Relaxed structures: Ru2Co3Cu5

The amount of Pt in Ru2Co3Cu5 was varied, by putting it in place of one Ru atom in cells of 30 and 20 atoms. In each cell the atoms and the lattice relaxed.

Ru2Co3Cu5 (P-6m2), spin-polarized, relaxed in PBEsol:
{"group": "P-6m2", "cell": {"a": 2.563, "c": 20.305}, "sites": [["Co", "1c", "1/3", "2/3", 0], ["Co", "2h", "1/3", "2/3", 0.1996], ["Cu", "1f", "2/3", "1/3", 0.5], ["Cu", "2h", "1/3", "2/3", 0.3999], ["Cu", "2i", "2/3", "1/3", 0.2993], ["Ru", "2i", "2/3", "1/3", 0.1008]]}

Pt substituting for Ru in Ru2Co3Cu5 (P-6m2), 16.7% Pt, spin-polarized, relaxed in PBEsol:
{"group": "P31m", "cell": {"a": 4.453, "c": 20.37}, "sites": [["Co", "3c", 0, 0.3329, 0.7998], ["Co", "3c", 0, 0.3351, 0.2013], ["Co", "3c", 0, 0.3369, 0.9978], ["Cu", "1a", 0, 0, 0.3005], ["Cu", "1a", 0, 0, 0.5006], ["Cu", "1a", 0, 0, 0.7006], ["Cu", "2b", "1/3", "2/3", 0.3004], ["Cu", "2b", "1/3", "2/3", 0.5006], ["Cu", "2b", "1/3", "2/3", 0.7006], ["Cu", "3c", 0, 0.3334, 0.6005], ["Cu", "3c", 0, 0.3334, 0.4006], ["Pt", "1a", 0, 0, 0.0997], ["Ru", "1a", 0, 0, 0.8984], ["Ru", "2b", "1/3", "2/3", 0.1007], ["Ru", "2b", "1/3", "2/3", 0.8979]]}

Pt substituting for Ru in Ru2Co3Cu5 (P-6m2), 25% Pt, spin-polarized, relaxed in PBEsol:
20
Lattice="2.5737 0 0 -1.2868 2.2288 0 0 0 40.7877" pbc="T T T"
Ru 1.287 0.743 2.026
Co 0 1.486 4.024
Cu 1.287 0.743 6.044
Cu 0 1.486 8.082
Cu 1.287 0.743 10.111
Cu 0 1.486 12.141
Cu 1.287 0.743 14.179
Co 0 1.486 16.191
Pt 1.287 0.743 18.352
Co 0 1.486 20.54
Ru 1.287 0.743 22.569
Co 0 1.486 24.56
Cu 1.287 0.743 26.581
Cu 0 1.486 28.617
Cu 1.287 0.743 30.645
Cu 0 1.486 32.672
Cu 1.287 0.743 34.709
Co 0 1.486 36.728
Ru 1.287 0.743 38.728
Co 0 1.486 40.771
